Computed properties of TbPtP (F-43m)

TbPtP was derived from TbPtSb (F-43m) by replacing Sb by P.

Structure relaxed by PBEsol in the program VASP. Also run on that structure: PBEsol+U+SOC (VASP; U = 6 eV on Tb f). Relaxed separately: the machine-learned potential PET-OMat-S.

Computing times, on virtual CPUs of a shared Intel Xeon server
Method | k-points | One run
PBEsol (VASP) | 9×9×9 | 2.2 min on 2 CPUs
PBEsol+U+SOC (VASP) | 9×9×9 | 14 min on 6 CPUs
r2SCAN (VASP) | 9×9×9 | 7.2 min on 8 CPUs
HSE06 (VASP) | 8×8×8 | 9 min on 16 CPUs
PET-OMat-S | n/a | under 1 s on 1 CPU
One run is the wall time to compute the 3-atom cell from scratch, at fixed geometry with those k-points, plus any analysis of its bands, orbitals and charges, which differs between methods. HSE06 (VASP) takes its exact exchange from every second k-point along each axis.

The formation energy's elemental references include orthorhombic P. PBEsol: Without U the 4f levels lie too near the Fermi level. PBEsol+U+SOC: An open 4f shell can settle in one of several states; the spins' axis needn't be the easy one; the orbital moments and any gap depend on which of an open shell's states the run finds, which needn't be the lowest. Bulk TbPtP was computed with parallel spins. At its relaxed geometry under PBEsol, the lower of two antiparallel starts ends about 20 meV per magnetic atom higher, and no other order was tried.

Property | Method and value
Formation energy (eV/atom) | PBEsol gives −1.028, PET-OMat-S gives −1.058
Spin moment per atom (μB) | PBEsol gives 2.00, PBEsol+U+SOC gives 1.98
Volume per atom (Å³) | PBEsol gives 20.15, PET-OMat-S gives 21.05
Bulk modulus (GPa) | PET-OMat-S gives 118

It has no band gap in PBEsol, and the states at the Fermi level are mainly Tb f.

At 0 K, PBEsol finds no imaginary vibration at the zone centre, though BEEF-vdW in the program VASP finds almost no stiffness against one strain.

The crystal is cubic (F-43m). Its primitive cell in JSON:
{"lattice_angstrom": [[0.0, 3.115, 3.115], [3.115, 0.0, 3.115], [3.115, 3.115, 0.0]], "species": ["P", "Tb", "Pt"], "fractional": [[0.5, 0.5, 0.5], [0.0, 0.0, 0.0], [0.75, 0.75, 0.75]]}